Relaxed structures: LuCoGaO4

Hydrostatic pressure was applied to LuCoGaO4. The atoms and the lattice relaxed at each pressure.

LuCoGaO4 (Cm), spin-polarized, relaxed in r2SCAN:
{"group": "Cm", "cell": {"a": 5.875, "b": 3.388, "c": 8.61, "beta": 103.26}, "sites": [["Co", "2a", 0.213, 0, 0.6404], ["Ga", "2a", 0.2857, 0.5, 0.3561], ["Lu", "2a", 0.4991, 0.5, 0.9992], ["O", "2a", 0.1216, 0, 0.3641], ["O", "2a", 0.2096, 0.5, 0.1295], ["O", "2a", 0.2913, 0, 0.8771], ["O", "2a", 0.3643, 0.5, 0.587]]}

LuCoGaO4 (Cm), spin-polarized, relaxed in PBEsol:
{"group": "Cm", "cell": {"a": 5.858, "b": 3.372, "c": 8.57, "beta": 103.41}, "sites": [["Co", "2a", 0.2873, 0.5, 0.3607], ["Ga", "2a", 0.214, 0, 0.6438], ["Lu", "2a", 0.0032, 0, 0.0048], ["O", "2a", 0.1322, 0, 0.4096], ["O", "2a", 0.2109, 0.5, 0.1248], ["O", "2a", 0.2912, 0, 0.8718], ["O", "2a", 0.3767, 0.5, 0.631]]}

LuCoGaO4 (Cm), spin-polarized, relaxed in HSE06:
{"group": "Cm", "cell": {"a": 5.897, "b": 3.404, "c": 8.618, "beta": 103.24}, "sites": [["Co", "2a", 0.213, 0, 0.6403], ["Ga", "2a", 0.2856, 0.5, 0.3561], ["Lu", "2a", 0.4999, 0.5, 0.0007], ["O", "2a", 0.1211, 0, 0.3627], ["O", "2a", 0.2098, 0.5, 0.1298], ["O", "2a", 0.2922, 0, 0.8781], ["O", "2a", 0.3629, 0.5, 0.5858]]}

LuCoGaO4 (Cm), at 3 GPa, spin-polarized, relaxed in r2SCAN:
{"group": "Cm", "cell": {"a": 5.842, "b": 3.369, "c": 8.564, "beta": 103.27}, "sites": [["Co", "2a", 0.2131, 0, 0.6405], ["Ga", "2a", 0.2858, 0.5, 0.3563], ["Lu", "2a", 0.4989, 0.5, 0.9989], ["O", "2a", 0.1216, 0, 0.364], ["O", "2a", 0.2096, 0.5, 0.1294], ["O", "2a", 0.291, 0, 0.8767], ["O", "2a", 0.3646, 0.5, 0.5876]]}

LuCoGaO4 (Cm), at 3 GPa, spin-polarized, relaxed in PBEsol:
{"group": "Cm", "cell": {"a": 5.825, "b": 3.351, "c": 8.525, "beta": 103.43}, "sites": [["Co", "2a", 0.287, 0.5, 0.3607], ["Ga", "2a", 0.214, 0, 0.6437], ["Lu", "2a", 0.0034, 0, 0.0051], ["O", "2a", 0.1317, 0, 0.4089], ["O", "2a", 0.2114, 0.5, 0.1253], ["O", "2a", 0.2912, 0, 0.8718], ["O", "2a", 0.3768, 0.5, 0.6311]]}

LuCoGaO4 (Cm), at 3 GPa, spin-polarized, relaxed in HSE06:
{"group": "Cm", "cell": {"a": 5.863, "b": 3.384, "c": 8.571, "beta": 103.24}, "sites": [["Co", "2a", 0.2131, 0, 0.6404], ["Ga", "2a", 0.2856, 0.5, 0.3562], ["Lu", "2a", 0.4998, 0.5, 0.0003], ["O", "2a", 0.1211, 0, 0.3627], ["O", "2a", 0.2098, 0.5, 0.1297], ["O", "2a", 0.292, 0, 0.8777], ["O", "2a", 0.3632, 0.5, 0.5864]]}

LuCoGaO4 (Cm), at 6 GPa, spin-polarized, relaxed in r2SCAN:
{"group": "Cm", "cell": {"a": 5.812, "b": 3.351, "c": 8.522, "beta": 103.28}, "sites": [["Co", "2a", 0.2868, 0.5, 0.3594], ["Ga", "2a", 0.2142, 0, 0.6436], ["Lu", "2a", 0.0013, 0, 0.0014], ["O", "2a", 0.1351, 0, 0.4118], ["O", "2a", 0.2093, 0.5, 0.1237], ["O", "2a", 0.2905, 0, 0.8706], ["O", "2a", 0.3784, 0.5, 0.636]]}

LuCoGaO4 (Cm), at 6 GPa, spin-polarized, relaxed in PBEsol:
{"group": "Cm", "cell": {"a": 5.795, "b": 3.333, "c": 8.482, "beta": 103.47}, "sites": [["Co", "2a", 0.2133, 0, 0.6393], ["Ga", "2a", 0.2862, 0.5, 0.3565], ["Lu", "2a", 0.4962, 0.5, 0.9947], ["O", "2a", 0.1232, 0, 0.3688], ["O", "2a", 0.2088, 0.5, 0.1282], ["O", "2a", 0.288, 0, 0.8743], ["O", "2a", 0.3688, 0.5, 0.5917]]}

LuCoGaO4 (Cm), at 6 GPa, spin-polarized, relaxed in HSE06:
{"group": "Cm", "cell": {"a": 5.832, "b": 3.366, "c": 8.527, "beta": 103.24}, "sites": [["Co", "2a", 0.2132, 0, 0.6405], ["Ga", "2a", 0.2857, 0.5, 0.3564], ["Lu", "2a", 0.4996, 0.5, 0], ["O", "2a", 0.1211, 0, 0.3626], ["O", "2a", 0.2098, 0.5, 0.1297], ["O", "2a", 0.2918, 0, 0.8773], ["O", "2a", 0.3634, 0.5, 0.587]]}

LuCoGaO4 (Cm), at 12 GPa, spin-polarized, relaxed in r2SCAN:
{"group": "Cm", "cell": {"a": 5.757, "b": 3.319, "c": 8.445, "beta": 103.31}, "sites": [["Co", "2a", 0.2864, 0.5, 0.3594], ["Ga", "2a", 0.214, 0, 0.6434], ["Lu", "2a", 0.0018, 0, 0.0019], ["O", "2a", 0.1344, 0, 0.4107], ["O", "2a", 0.21, 0.5, 0.1244], ["O", "2a", 0.2906, 0, 0.8706], ["O", "2a", 0.3784, 0.5, 0.6361]]}

LuCoGaO4 (Cm), at 12 GPa, spin-polarized, relaxed in PBEsol:
{"group": "Cm", "cell": {"a": 5.743, "b": 3.299, "c": 8.404, "beta": 103.58}, "sites": [["Co", "2a", 0.2142, 0, 0.6392], ["Ga", "2a", 0.2865, 0.5, 0.3567], ["Lu", "2a", 0.4953, 0.5, 0.9942], ["O", "2a", 0.1233, 0, 0.3687], ["O", "2a", 0.2086, 0.5, 0.1282], ["O", "2a", 0.2865, 0, 0.8735], ["O", "2a", 0.3701, 0.5, 0.593]]}

LuCoGaO4 (Cm), at 12 GPa, spin-polarized, relaxed in HSE06:
{"group": "Cm", "cell": {"a": 5.776, "b": 3.334, "c": 8.447, "beta": 103.26}, "sites": [["Co", "2a", 0.2133, 0, 0.6405], ["Ga", "2a", 0.2858, 0.5, 0.3566], ["Lu", "2a", 0.4993, 0.5, 0.9994], ["O", "2a", 0.1211, 0, 0.3626], ["O", "2a", 0.2097, 0.5, 0.1296], ["O", "2a", 0.2914, 0, 0.8766], ["O", "2a", 0.3639, 0.5, 0.5882]]}
